Relaxed structures: SnSiGe2

In SnSiGe2, one Sn atom in 9 (site 3 of 3) was replaced by In or Bi. All runs used one cell of 36 atoms, in which the atoms and the lattice relaxed.

In substituting for Sn (site 3 of 3) in SnSiGe2 (P3m1), 1 in 9, relaxed in PBEsol (GPAW):
{"group": "P31m", "cell": {"a": 7.121, "c": 20.294}, "sites": [["Ge", "1a", 0, 0, 0.1228], ["Ge", "1a", 0, 0, 0.6334], ["Ge", "2b", "1/3", "2/3", 0.123], ["Ge", "2b", "1/3", "2/3", 0.6325], ["Ge", "3c", 0, 0.3316, 0.2767], ["Ge", "3c", 0, 0.3343, 0.8144], ["Ge", "3c", 0, 0.6669, 0.9686], ["Ge", "3c", 0, 0.6714, 0.456], ["In", "1a", 0, 0, 0.5059], ["Si", "1a", 0, 0, 0.0039], ["Si", "2b", "1/3", "2/3", 0.0039], ["Si", "3c", 0, 0.333, 0.1587], ["Si", "3c", 0, 0.6671, 0.8496], ["Sn", "2b", "1/3", "2/3", 0.5022], ["Sn", "3c", 0, 0.3326, 0.684], ["Sn", "3c", 0, 0.6645, 0.3273]]}

Bi substituting for Sn (site 3 of 3) in SnSiGe2 (P3m1), 1 in 9, relaxed in PBEsol (GPAW):
{"group": "P31m", "cell": {"a": 7.186, "c": 20.273}, "sites": [["Bi", "1a", 0, 0, 0.5047], ["Ge", "1a", 0, 0, 0.1229], ["Ge", "1a", 0, 0, 0.6407], ["Ge", "2b", "1/3", "2/3", 0.1229], ["Ge", "2b", "1/3", "2/3", 0.6359], ["Ge", "3c", 0, 0.3334, 0.2756], ["Ge", "3c", 0, 0.3337, 0.8161], ["Ge", "3c", 0, 0.654, 0.4527], ["Ge", "3c", 0, 0.6668, 0.969], ["Si", "1a", 0, 0, 0.0038], ["Si", "2b", "1/3", "2/3", 0.0037], ["Si", "3c", 0, 0.3332, 0.1571], ["Si", "3c", 0, 0.6675, 0.8498], ["Sn", "2b", "1/3", "2/3", 0.5061], ["Sn", "3c", 0, 0.3367, 0.6854], ["Sn", "3c", 0, 0.6666, 0.3229]]}
